Computed properties of Zr4Ag4Si3Ge5 (I4mm)

Zr4Ag4Si3Ge5 was derived from ZrCuGe2 (P4/nmm) by replacing Cu by Ag, then replacing 37.5% of the Ge by Si in an ordered pattern.

Method
The geometry is from r2SCAN (VASP, 500 eV cutoff) under symmetry constraints. Values from PBEsol (VASP) and the machine-learned potential PET-OMAD-S follow a separate relaxation.

Computing times, on virtual CPUs of a shared Intel Xeon server
Method | k-points | One run
r2SCAN (VASP) | 6×6×6 | 3.8 min on 6 CPUs
PBEsol (VASP) | 6×6×6 | 3.3 min on 4 CPUs
PET-OMAD-S | n/a | under 1 s on 1 CPU
One run is the wall time to compute the 16-atom cell from scratch, at fixed geometry with those k-points, plus any analysis of its bands, orbitals and charges, which differs between methods.

The density of states is a broadened average over interpolated bands, and can be 20% or more from the value at the Fermi level itself. The k-mesh alone can make changes of about 3% in the density of states, so its trend here is hardly resolved.

Structure
{"space_group": "I4mm (No. 107)", "abc_angstrom": [5.43, 5.43, 19.194], "angles": [90, 90, 90], "sites": [["Ag", "8c", 0.2493, 0.2493, 0.2489], ["Ge", "8c", 0.2506, 0.2506, 0.0004], ["Si", "4b", 0, 0.5, 0.1521], ["Si", "2a", 0, 0, 0.3466], ["Ge", "2a", 0, 0, 0.8508], ["Zr", "4b", 0, 0.5, 0.387], ["Zr", "2a", 0, 0, 0.6137], ["Zr", "2a", 0, 0, 0.1135]]}

Properties
Method | Formation energy (eV/atom) | Volume per atom (Å³) | Bulk modulus (GPa) | Density of states within 0.4 eV of E_F (states/eV per atom)
r2SCAN | −0.366 | 17.68 | n/a | 0.38
PBEsol | −0.456 | 17.20 | n/a | 0.39
PET-OMAD-S | −0.466 | 17.16 | 117 | n/a

It has no band gap in r2SCAN.

Stability
At 0 K, PET-OMAD-S finds no imaginary vibration in a supercell of 64 atoms. Its r2SCAN energy of mixing from ZrAgGe2 and ZrAgSi2 in the P4/nmm structure is +10 meV/atom.